Relaxed structures: Sc4Sn3

One point defect at a time was put into Sc4Sn3: Sc vacancy; Sn vacancy; Sc interstitial. The perfect cell has 28 atoms. Its lattice was held, and the atoms relaxed.

Sc4Sn3 (I-43d), relaxed in r2SCAN (VASP):
{"group": "I-43d", "cell": {"a": 8.757}, "sites": [["Sc", "16c", 0.0733, 0.4267, 0.5733], ["Sn", "12b", 0, 0.25, 0.875]]}

Sc4Sn3 (I-43d), relaxed in PBEsol (VASP):
{"group": "I-43d", "cell": {"a": 8.651}, "sites": [["Sc", "16c", 0.0737, 0.4263, 0.5737], ["Sn", "12b", 0, 0.25, 0.875]]}

A neutral Sc vacancy in Sc4Sn3 (I-43d), 28-atom cell, relaxed in r2SCAN (VASP):
{"group": "R3", "cell": {"a": 12.385, "c": 15.168}, "sites": [["Sc", "3a", 0, 0, 0.0728], ["Sc", "3a", 0, 0, 0.324], ["Sc", "3a", 0, 0, 0.5715], ["Sc", "9b", 0.1118, 0.729, 0.0613], ["Sc", "9b", 0.116, 0.3799, 0.8094], ["Sc", "9b", 0.1211, 0.3825, 0.3079], ["Sc", "9b", 0.1316, 0.7314, 0.5539], ["Sn", "9b", 0.0391, 0.8304, 0.2098], ["Sn", "9b", 0.0415, 0.2103, 0.4586], ["Sn", "9b", 0.0454, 0.2145, 0.964], ["Sn", "9b", 0.0475, 0.8449, 0.7045]]}

A neutral Sc vacancy in Sc4Sn3 (I-43d), 28-atom cell, relaxed in PBEsol (VASP):
{"group": "R3", "cell": {"a": 12.235, "c": 14.985}, "sites": [["Sc", "3a", 0, 0, 0.0745], ["Sc", "3a", 0, 0, 0.3237], ["Sc", "3a", 0, 0, 0.5682], ["Sc", "9b", 0.1099, 0.7262, 0.0611], ["Sc", "9b", 0.1167, 0.3802, 0.8086], ["Sc", "9b", 0.1205, 0.3828, 0.3067], ["Sc", "9b", 0.1303, 0.735, 0.556], ["Sn", "9b", 0.0394, 0.8299, 0.2095], ["Sn", "9b", 0.0398, 0.2105, 0.4572], ["Sn", "9b", 0.0457, 0.8497, 0.7072], ["Sn", "9b", 0.0472, 0.2145, 0.9636]]}

A neutral Sn vacancy in Sc4Sn3 (I-43d), 28-atom cell, relaxed in r2SCAN (VASP):
{"group": "P-4", "cell": {"a": 8.757, "c": 8.757}, "sites": [["Sc", "4h", 0.0692, 0.6769, 0.552], ["Sc", "4h", 0.0762, 0.8236, 0.1973], ["Sc", "4h", 0.1798, 0.4302, 0.9562], ["Sc", "4h", 0.3208, 0.4216, 0.3132], ["Sn", "1b", 0, 0, 0.5], ["Sn", "2g", 0, 0.5, 0.2536], ["Sn", "4h", 0.1299, 0.7481, 0.8755], ["Sn", "4h", 0.2533, 0.376, 0.6346]]}

A neutral Sn vacancy in Sc4Sn3 (I-43d), 28-atom cell, relaxed in PBEsol (VASP):
{"group": "P-4", "cell": {"a": 8.651, "c": 8.651}, "sites": [["Sc", "4h", 0.0701, 0.6764, 0.5508], ["Sc", "4h", 0.0766, 0.8243, 0.1975], ["Sc", "4h", 0.1823, 0.4308, 0.9567], ["Sc", "4h", 0.3216, 0.4212, 0.3114], ["Sn", "1b", 0, 0, 0.5], ["Sn", "2g", 0, 0.5, 0.2527], ["Sn", "4h", 0.1279, 0.7483, 0.875], ["Sn", "4h", 0.2528, 0.3758, 0.6338]]}

A neutral Sc interstitial in Sc4Sn3 (I-43d), 28-atom cell, relaxed in r2SCAN (VASP):
{"group": "P-4", "cell": {"a": 8.757, "c": 8.757}, "sites": [["Sc", "1a", 0, 0, 0], ["Sc", "4h", 0.0737, 0.3249, 0.4466], ["Sc", "4h", 0.0787, 0.1872, 0.7756], ["Sc", "4h", 0.1747, 0.5838, 0.0504], ["Sc", "4h", 0.3239, 0.5698, 0.6991], ["Sn", "1b", 0, 0, 0.5], ["Sn", "1c", 0.5, 0.5, 0], ["Sn", "2g", 0, 0.5, 0.7466], ["Sn", "4h", 0.1308, 0.2625, 0.1249], ["Sn", "4h", 0.2497, 0.6203, 0.3776]]}

A neutral Sc interstitial in Sc4Sn3 (I-43d), 28-atom cell, relaxed in PBEsol (VASP):
{"group": "P-4", "cell": {"a": 8.651, "c": 8.651}, "sites": [["Sc", "1a", 0, 0, 0], ["Sc", "4h", 0.0741, 0.3246, 0.448], ["Sc", "4h", 0.0789, 0.1879, 0.7761], ["Sc", "4h", 0.1742, 0.5838, 0.0502], ["Sc", "4h", 0.3242, 0.5697, 0.6991], ["Sn", "1b", 0, 0, 0.5], ["Sn", "1c", 0.5, 0.5, 0], ["Sn", "2g", 0, 0.5, 0.7476], ["Sn", "4h", 0.1315, 0.2623, 0.1255], ["Sn", "4h", 0.2493, 0.6198, 0.3776]]}
